Relaxed structures: CoAg

Films of CoAg with (11-20) faces were cut to different thicknesses. Each has the bulk's composition, and bare surfaces. The in-plane lattice was held at the bulk's, and all atoms relaxed.

The (11-20) surface of CoAg (P-6m2), 9.5 Å film, spin-polarized, relaxed in PBE (VASP):
14
Lattice="4.5875 0 0 0 4.7005 0 0 0 21.1416" pbc="T T F"
Ag 2.294 3.99 6.224
Co 0 0.419 7.179
Ag 2.294 1.67 7.592
Co 0 2.995 8.154
Ag 2.294 4.056 9.107
Co 0 0.842 9.38
Ag 2.294 1.726 10.571
Co 0 3.234 10.571
Co 0 0.842 11.761
Ag 2.294 4.056 12.035
Co 0 2.995 12.987
Ag 2.294 1.67 13.55
Co 0 0.419 13.963
Ag 2.294 3.99 14.918
